Relaxed structures: K4Sb3Br3

In K4Sb3Br3, every K atom was replaced by Li, Na, Rb or Cs. Each began in the structure of K4Sb3Br3, and the atoms and the lattice relaxed within its symmetry.

Rb4Sb3Br3 (Cm), held on the lattice of K4Sb3Br3, relaxed in PBEsol (VASP):
{"group": "Cm", "cell": {"a": 9.233, "b": 8.439, "c": 10.097, "beta": 113.79}, "sites": [["Br", "2a", 0.0053, 0, 0.7912], ["Br", "4b", 0.2678, 0.2127, 0.461], ["Rb", "2a", 0.1176, 0.5, 0.5824], ["Rb", "2a", 0.1743, 0, 0.1569], ["Rb", "2a", 0.3352, 0, 0.7597], ["Rb", "2a", 0.4638, 0.5, 0.4215], ["Sb", "2a", 0.0945, 0.5, 0.1329], ["Sb", "4b", 0.2462, 0.3361, 0.976]]}
